Relaxed structures: InGaZnO4

In InGaZnO4, one Ga atom in 4 was replaced by Sn or Hg. All runs used one cell of 28 atoms, in which the atoms and the lattice relaxed.

Sn substituting for Ga in InGaZnO4 (R3m), 1 in 4, relaxed in PBEsol (VASP):
{"group": "R3m", "cell": {"a": 6.728, "c": 26.01}, "sites": [["Ga", "9b", 0.1683, 0.3366, 0.5468], ["In", "3a", 0, 0, 0.9972], ["In", "9b", 0.1684, 0.3368, 0.3319], ["O", "3a", 0, 0, 0.1326], ["O", "3a", 0, 0, 0.291], ["O", "3a", 0, 0, 0.7056], ["O", "3a", 0, 0, 0.8787], ["O", "9b", 0.1667, 0.3335, 0.6225], ["O", "9b", 0.167, 0.334, 0.0376], ["O", "9b", 0.167, 0.3341, 0.4699], ["O", "9b", 0.1737, 0.3474, 0.2119], ["Sn", "3a", 0, 0, 0.2122], ["Zn", "3a", 0, 0, 0.7819], ["Zn", "9b", 0.171, 0.342, 0.1131]]}
